Crystal record: LaPbAlSnO6 (F-43m)

LaPbAlSnO6 was derived from LaPbAlTiO6 (F-43m) by replacing Ti by Sn.

Method
Structure relaxed by r2SCAN in our DFT code. Also run on that structure: the hybrid HSE03 (our DFT code). Relaxed separately: PBE (VASP).

Computing times, on virtual CPUs of a shared Intel Xeon (Granite Rapids) server
Method | k-points | One run
r2SCAN (our DFT code) | 7×7×7 | 1.7 min on 1 CPU
r2SCAN (GPAW) | 7×7×7 | not given
PBE (VASP) | 7×7×7 | not given
LAK (VASP) | 7×7×7 | not given
HSE03 (our DFT code) | 4×4×4 | 2.7 min on 2 CPUs
One run is the wall time to compute the 10-atom cell from scratch, at fixed geometry with those k-points, plus any analysis of its bands, orbitals and charges, which differs between methods.

A machine-learned potential finds that this structure, once disturbed, distorts and gains at least 33 meV per atom. Spin-orbit coupling is left out of the properties listed below, though the crystal holds Pb.

Properties
Band gap (eV): r2SCAN gives 3.88, HSE03 gives 4.73, PBE gives 3.19
Formation energy (eV/atom): r2SCAN gives −2.530, PBE gives −2.276
Volume per atom (Å³): r2SCAN gives 12.14, PBE gives 12.49
Harmonic-mean electron mass (m_e): r2SCAN gives 0.848, PBE gives 0.383
Harmonic-mean hole mass (m_e): r2SCAN gives 1.16

In r2SCAN the gap is indirect; the valence edge is mainly O p and Pb s; the conduction edge is mainly La f. In GPAW, r2SCAN gives a harmonic-mean electron mass of 0.753 m_e.

Stability
At 0 K, the machine-learned potential MACE-MPA-0 finds it unstable, with imaginary vibration at the zone centre (down to 182i cm⁻¹).

Structure
{"space_group": "F-43m (No. 216)", "abc_angstrom": [7.861, 7.861, 7.861], "angles": [90, 90, 90], "sites": [["O", "24g", 0.0085, 0.25, 0.25], ["Al", "4c", 0.25, 0.25, 0.25], ["Sn", "4d", 0.25, 0.25, 0.75], ["La", "4b", 0, 0, 0.5], ["Pb", "4a", 0, 0, 0]]}

Al has 6 O at 1.90 Å; Sn has 6 O at 2.03 Å.